Relaxed structures: Mg2ZnO3

In Mg2ZnO3, one Zn atom in 6 (site 1 of 2) was replaced by Al, Ga or In. All runs used one cell of 36 atoms, in which the atoms and the lattice relaxed.

Mg2ZnO3 (P3m1), relaxed in LDA (VASP):
{"group": "P3m1", "cell": {"a": 3.239, "c": 15.157}, "sites": [["Mg", "1b", "1/3", "2/3", 0.6643], ["Mg", "1b", "1/3", "2/3", 0.9971], ["Mg", "1c", "2/3", "1/3", 0.4975], ["Mg", "1c", "2/3", "1/3", 0.8306], ["O", "1b", "1/3", "2/3", 0.199], ["O", "1b", "1/3", "2/3", 0.5348], ["O", "1b", "1/3", "2/3", 0.8675], ["O", "1c", "2/3", "1/3", 0.0317], ["O", "1c", "2/3", "1/3", 0.3674], ["O", "1c", "2/3", "1/3", 0.7011], ["Zn", "1b", "1/3", "2/3", 0.3291], ["Zn", "1c", "2/3", "1/3", 0.1614]]}

Al substituting for Zn (site 1 of 2) in Mg2ZnO3 (P3m1), 1 in 6, relaxed in LDA (VASP):
{"group": "P31m", "cell": {"a": 5.603, "c": 15.22}, "sites": [["Al", "1a", 0, 0, 0.8392], ["Mg", "1a", 0, 0, 0.1719], ["Mg", "1a", 0, 0, 0.5021], ["Mg", "2b", "1/3", "2/3", 0.1685], ["Mg", "2b", "1/3", "2/3", 0.5043], ["Mg", "3c", 0, 0.3336, 0.0024], ["Mg", "3c", 0, 0.3349, 0.3365], ["O", "1a", 0, 0, 0.2999], ["O", "1a", 0, 0, 0.6319], ["O", "1a", 0, 0, 0.9572], ["O", "2b", "1/3", "2/3", 0.2972], ["O", "2b", "1/3", "2/3", 0.6349], ["O", "2b", "1/3", "2/3", 0.9677], ["O", "3c", 0, 0.306, 0.8053], ["O", "3c", 0, 0.33, 0.1306], ["O", "3c", 0, 0.3348, 0.4653], ["Zn", "2b", "1/3", "2/3", 0.8379], ["Zn", "3c", 0, 0.3317, 0.6708]]}

Ga substituting for Zn (site 1 of 2) in Mg2ZnO3 (P3m1), 1 in 6, relaxed in LDA (VASP):
{"group": "P31m", "cell": {"a": 5.614, "c": 15.267}, "sites": [["Ga", "1a", 0, 0, 0.838], ["Mg", "1a", 0, 0, 0.1719], ["Mg", "1a", 0, 0, 0.502], ["Mg", "2b", "1/3", "2/3", 0.1697], ["Mg", "2b", "1/3", "2/3", 0.5029], ["Mg", "3c", 0, 0.3342, 0.3365], ["Mg", "3c", 0, 0.3349, 0.004], ["O", "1a", 0, 0, 0.2997], ["O", "1a", 0, 0, 0.6317], ["O", "1a", 0, 0, 0.9621], ["O", "2b", "1/3", "2/3", 0.298], ["O", "2b", "1/3", "2/3", 0.6328], ["O", "2b", "1/3", "2/3", 0.9686], ["O", "3c", 0, 0.3201, 0.8026], ["O", "3c", 0, 0.3311, 0.1319], ["O", "3c", 0, 0.334, 0.4649], ["Zn", "2b", "1/3", "2/3", 0.8393], ["Zn", "3c", 0, 0.3331, 0.6691]]}

In substituting for Zn (site 1 of 2) in Mg2ZnO3 (P3m1), 1 in 6, relaxed in LDA (VASP):
{"group": "P31m", "cell": {"a": 5.644, "c": 15.349}, "sites": [["In", "1a", 0, 0, 0.8338], ["Mg", "1a", 0, 0, 0.1712], ["Mg", "1a", 0, 0, 0.5031], ["Mg", "2b", "1/3", "2/3", 0.1729], ["Mg", "2b", "1/3", "2/3", 0.499], ["Mg", "3c", 0, 0.3317, 0.3362], ["Mg", "3c", 0, 0.337, 0.008], ["O", "1a", 0, 0, 0.2987], ["O", "1a", 0, 0, 0.6335], ["O", "1a", 0, 0, 0.9736], ["O", "2b", "1/3", "2/3", 0.3006], ["O", "2b", "1/3", "2/3", 0.6272], ["O", "2b", "1/3", "2/3", 0.9708], ["O", "3c", 0, 0.3312, 0.464], ["O", "3c", 0, 0.3345, 0.1355], ["O", "3c", 0, 0.3559, 0.7962], ["Zn", "2b", "1/3", "2/3", 0.842], ["Zn", "3c", 0, 0.3401, 0.6655]]}
